Relaxed structures: BaTiO3

In BaTiO3, every Ba atom was replaced by Mg, Ca, Sr or Pb. Each began in the structure of BaTiO3, and the atoms and the lattice relaxed within its symmetry.

PbTiO3 (P4mm), held on the lattice of BaTiO3, relaxed in PBEsol (VASP):
{"group": "P4mm", "cell": {"a": 3.968, "c": 4.07}, "sites": [["O", "1a", 0, 0, 0.5405], ["O", "2c", 0, 0.5, 0.0331], ["Pb", "1b", 0.5, 0.5, 0.6497], ["Ti", "1a", 0, 0, 0.1036]]}
